Relaxed structures: HfZr2S4Se2

In HfZr2S4Se2, one Se atom in 8 was replaced by As or Br. All runs used one cell of 36 atoms, in which the atoms and the lattice relaxed.

HfZr2S4Se2 (P-3m1), relaxed in rVV10:
{"group": "P-3m1", "cell": {"a": 3.731, "c": 17.871}, "sites": [["Hf", "1a", 0, 0, 0], ["S", "2d", "1/3", "2/3", 0.2439], ["S", "2d", "1/3", "2/3", 0.9202], ["Se", "2d", "1/3", "2/3", 0.5837], ["Zr", "2c", 0, 0, 0.323]]}

HfZr2S4Se2 (P-3m1), relaxed in r2SCAN+rVV10:
{"group": "P-3m1", "cell": {"a": 3.698, "c": 17.933}, "sites": [["Hf", "1a", 0, 0, 0], ["S", "2d", "1/3", "2/3", 0.0785], ["S", "2d", "1/3", "2/3", 0.7544], ["Se", "2d", "1/3", "2/3", 0.4149], ["Zr", "2c", 0, 0, 0.3239]]}

As substituting for Se in HfZr2S4Se2 (P-3m1), 1 in 8, spin-polarized, relaxed in r2SCAN+D3(BJ):
{"group": "P3m1", "cell": {"a": 7.375, "c": 17.818}, "sites": [["As", "1a", 0, 0, 0.5806], ["Hf", "1c", "2/3", "1/3", 0.9999], ["Hf", "3d", 0.1667, 0.3333, 0], ["S", "1a", 0, 0, 0.2458], ["S", "1a", 0, 0, 0.921], ["S", "1b", "1/3", "2/3", 0.0792], ["S", "1b", "1/3", "2/3", 0.7542], ["S", "3d", 0.0001, 0.5001, 0.9209], ["S", "3d", 0.3335, 0.1667, 0.0791], ["S", "3d", 0.335, 0.1675, 0.7544], ["S", "3d", 0.5006, 0.0013, 0.2463], ["Se", "1b", "1/3", "2/3", 0.4162], ["Se", "3d", 0.3315, 0.1658, 0.417], ["Se", "3d", 0.5004, 0.0007, 0.5828], ["Zr", "1c", "2/3", "1/3", 0.3261], ["Zr", "1c", "2/3", "1/3", 0.6747], ["Zr", "3d", 0.1656, 0.3312, 0.6756], ["Zr", "3d", 0.1667, 0.3334, 0.3247]]}

As substituting for Se in HfZr2S4Se2 (P-3m1), 1 in 8, spin-polarized, relaxed in rVV10:
{"group": "P3m1", "cell": {"a": 7.446, "c": 17.809}, "sites": [["As", "1a", 0, 0, 0.5791], ["Hf", "1c", "2/3", "1/3", 0.9999], ["Hf", "3d", 0.1667, 0.3333, 0], ["S", "1a", 0, 0, 0.2439], ["S", "1a", 0, 0, 0.9199], ["S", "1b", "1/3", "2/3", 0.0804], ["S", "1b", "1/3", "2/3", 0.7559], ["S", "3d", 0.0001, 0.5001, 0.9198], ["S", "3d", 0.3335, 0.1667, 0.0803], ["S", "3d", 0.3351, 0.1676, 0.7562], ["S", "3d", 0.5007, 0.0014, 0.2444], ["Se", "1b", "1/3", "2/3", 0.4171], ["Se", "3d", 0.3313, 0.1657, 0.418], ["Se", "3d", 0.5003, 0.0007, 0.5818], ["Zr", "1c", "2/3", "1/3", 0.3251], ["Zr", "1c", "2/3", "1/3", 0.6757], ["Zr", "3d", 0.1655, 0.331, 0.6768], ["Zr", "3d", 0.1667, 0.3335, 0.3235]]}

As substituting for Se in HfZr2S4Se2 (P-3m1), 1 in 8, spin-polarized, relaxed in r2SCAN+rVV10:
{"group": "P3m1", "cell": {"a": 7.38, "c": 17.852}, "sites": [["As", "1a", 0, 0, 0.5807], ["Hf", "1c", "2/3", "1/3", 0.9999], ["Hf", "3d", 0.1667, 0.3333, 0], ["S", "1a", 0, 0, 0.2458], ["S", "1a", 0, 0, 0.921], ["S", "1b", "1/3", "2/3", 0.0791], ["S", "1b", "1/3", "2/3", 0.7542], ["S", "3d", 0.0001, 0.5, 0.921], ["S", "3d", 0.3334, 0.1667, 0.079], ["S", "3d", 0.335, 0.1675, 0.7544], ["S", "3d", 0.5006, 0.0012, 0.2463], ["Se", "1b", "1/3", "2/3", 0.4161], ["Se", "3d", 0.3316, 0.1658, 0.4169], ["Se", "3d", 0.5004, 0.0007, 0.5829], ["Zr", "1c", "2/3", "1/3", 0.3261], ["Zr", "1c", "2/3", "1/3", 0.6747], ["Zr", "3d", 0.1656, 0.3313, 0.6756], ["Zr", "3d", 0.1667, 0.3334, 0.3247]]}

Br substituting for Se in HfZr2S4Se2 (P-3m1), 1 in 8, spin-polarized, relaxed in r2SCAN+D3(BJ):
{"group": "P3m1", "cell": {"a": 7.371, "c": 17.985}, "sites": [["Br", "1a", 0, 0, 0.5812], ["Hf", "1c", "2/3", "1/3", 0.0002], ["Hf", "3d", 0.1666, 0.3332, 0.0002], ["S", "1a", 0, 0, 0.2447], ["S", "1a", 0, 0, 0.9217], ["S", "1b", "1/3", "2/3", 0.0786], ["S", "1b", "1/3", "2/3", 0.7584], ["S", "3d", 0.0001, 0.5001, 0.2446], ["S", "3d", 0.3298, 0.1649, 0.7549], ["S", "3d", 0.3334, 0.1667, 0.0786], ["S", "3d", 0.5, 0.0001, 0.9217], ["Se", "1b", "1/3", "2/3", 0.414], ["Se", "3d", 0.0018, 0.5009, 0.5857], ["Se", "3d", 0.334, 0.167, 0.4139], ["Zr", "1c", "2/3", "1/3", 0.3226], ["Zr", "1c", "2/3", "1/3", 0.6771], ["Zr", "3d", 0.1667, 0.3335, 0.323], ["Zr", "3d", 0.1711, 0.3422, 0.678]]}

Br substituting for Se in HfZr2S4Se2 (P-3m1), 1 in 8, spin-polarized, relaxed in rVV10:
{"group": "P3m1", "cell": {"a": 7.444, "c": 17.953}, "sites": [["Br", "1a", 0, 0, 0.58], ["Hf", "1c", "2/3", "1/3", 0.0002], ["Hf", "3d", 0.1666, 0.3332, 0.0002], ["S", "1a", 0, 0, 0.2432], ["S", "1a", 0, 0, 0.9205], ["S", "1b", "1/3", "2/3", 0.0798], ["S", "1b", "1/3", "2/3", 0.7601], ["S", "3d", 0.0002, 0.5001, 0.2431], ["S", "3d", 0.3298, 0.1649, 0.7564], ["S", "3d", 0.3334, 0.1667, 0.0798], ["S", "3d", 0.5, 0.0001, 0.9204], ["Se", "1b", "1/3", "2/3", 0.4154], ["Se", "3d", 0.0018, 0.5009, 0.5843], ["Se", "3d", 0.3342, 0.1671, 0.4152], ["Zr", "1c", "2/3", "1/3", 0.3217], ["Zr", "1c", "2/3", "1/3", 0.6779], ["Zr", "3d", 0.1667, 0.3335, 0.3222], ["Zr", "3d", 0.1712, 0.3424, 0.6787]]}

Br substituting for Se in HfZr2S4Se2 (P-3m1), 1 in 8, spin-polarized, relaxed in r2SCAN+rVV10:
{"group": "P3m1", "cell": {"a": 7.376, "c": 18.016}, "sites": [["Br", "1a", 0, 0, 0.5813], ["Hf", "1c", "2/3", "1/3", 0.0001], ["Hf", "3d", 0.1666, 0.3332, 0.0001], ["S", "1a", 0, 0, 0.2448], ["S", "1a", 0, 0, 0.9218], ["S", "1b", "1/3", "2/3", 0.0785], ["S", "1b", "1/3", "2/3", 0.7584], ["S", "3d", 0.0001, 0.5001, 0.2447], ["S", "3d", 0.3298, 0.1649, 0.7549], ["S", "3d", 0.3334, 0.1667, 0.0785], ["S", "3d", 0.5, 0.0001, 0.9217], ["Se", "1b", "1/3", "2/3", 0.414], ["Se", "3d", 0.0018, 0.5009, 0.5857], ["Se", "3d", 0.334, 0.167, 0.4139], ["Zr", "1c", "2/3", "1/3", 0.3227], ["Zr", "1c", "2/3", "1/3", 0.6771], ["Zr", "3d", 0.1667, 0.3335, 0.323], ["Zr", "3d", 0.1711, 0.3421, 0.678]]}
